Orthorhombic ScV3CdO8 from first principles

The starting structure is that of ScMo3ZnO8 (P63mc), with Mo replaced by V, and Zn replaced by Cd.

Method
VASP relaxed the atoms and the lattice in PBE+U, with PBE PAW potentials (O, Sc_sv, V_pv, Cd), a 520 eV cutoff, Gaussian smearing of 0.05 eV, U = 3.25 eV on V d and 4×4×2 k-points along the computed cell's own vectors. r2SCAN was run once at that geometry, with no U, from the same starting spins. The spins are collinear and spin–orbit coupling is left out, so no moment has an orbital part. An atom's moment is the part within a sphere round it, so the atoms' moments needn't add up to the cell's. In a test, such moments on V to Ni lay typically 0.2 to 0.4 μB from measured ordered moments. In a test, a search of spin orders like the one below ended with antiparallel spins for three in four known antiferromagnets, and with parallel ones for seven in eight ferromagnets.

Computing times, on virtual CPUs of a shared server
Method | k-points | Work | Runs | Total CPU time
PBE+U (VASP) | 4×4×2 | 1 cell of 26 atoms, relaxed | 16 | 36 h
r2SCAN (VASP) | 4×4×2 | 1 cell of 26 atoms, fixed geometry | 1 | 2.8 h
A total includes any relaxation, mostly from another method's geometry, and further runs for band edges, spin states, other properties or references, whose cells and meshes can differ.

A machine-learned potential finds that the relaxed structure, once disturbed, distorts and gains about 19 meV per atom or more. The PBE+U formation energy is against the pure elements, each relaxed by the same method but with no U on V. It includes the fitted corrections of Wang et al. (2021) that the Materials Project uses: −0.687 eV for each O and −1.700 eV for each V. In a test on known compounds, such values lay typically 0.05 eV per atom from measured enthalpies, and over 0.18 in one case of ten. It doesn't show whether the crystal is stable against other compounds.

Structure
The crystal is orthorhombic (Cmc21). Its 26-atom cell in POSCAR format:
ScV3CdO8
1.0
6.1391 0 0
-3.0695 5.2445 0
0 0 9.8127
O Sc V Cd
16 2 6 2
Direct
0.1724 0.3449 0.6525
0.8147 0.1381 0.1482
0.3234 0.1381 0.1482
0.6766 0.8619 0.6482
0.1853 0.8619 0.6482
0.8276 0.6551 0.1525
0.4737 0.9474 0.3664
0.5211 0.4653 0.8689
0.9442 0.4653 0.8689
0.0558 0.5347 0.3689
0.0078 0.0157 0.8484
0.9922 0.9843 0.3484
0.6681 0.3363 0.6478
0.3319 0.6637 0.1478
0.5263 0.0526 0.8664
0.4789 0.5347 0.3689
0.3381 0.6762 0.5273
0.6619 0.3238 0.0273
0.1613 0.8363 0.2453
0.8372 0.6744 0.7504
0.675 0.8363 0.2453
0.325 0.1637 0.7453
0.8387 0.1637 0.7453
0.1628 0.3256 0.2504
0.3321 0.6641 0.9256
0.6679 0.3359 0.4256

Spin moments in μB, in the same order of atoms:
PBE+U: 0.00 0.05 −0.04 −0.05 0.04 0.00 0.00 0.01 −0.02 −0.01 0.00 0.00 0.00 0.00 0.00 0.02 0.00 0.00 0.97 1.86 −1.02 −0.97 1.02 −1.86 0.00 0.00
r2SCAN: 0.00 0.06 −0.05 −0.06 0.04 0.00 0.00 0.02 −0.02 −0.02 −0.01 0.00 0.00 0.00 0.00 0.02 0.00 0.00 0.91 1.74 −1.05 −0.91 1.05 −1.74 0.00 0.00

Results
Property | Method and value
Net spin moment of the 26-atom cell | PBE+U gives 0.00 μB, r2SCAN gives 0.01 μB
Formation energy | PBE+U gives −2.600 eV/atom
Volume | PBE+U gives 12.15 Å³ per atom

In PBE+U the state given has antiparallel spins that cancel, and a gap at the computed k-points. Its spins started with sizes of 3 μB on V. The crystal was first relaxed from a start with parallel spins, and two other patterns of signs were then tried at that geometry. The lower lay 3 meV per atom of V below the first state, so it was relaxed in its turn and is the one given. The first had parallel spins, with a net moment of 8.00 μB for this cell. So small a difference leaves the true order open. The relaxation kept the symmetry of the atoms and their starting spins. Any distortions of under 0.02 Å were then averaged out. The crystal started in the space group P63mc and ended in Cmc21. That change may belong to this one state at 0 K, and need not be seen in a sample.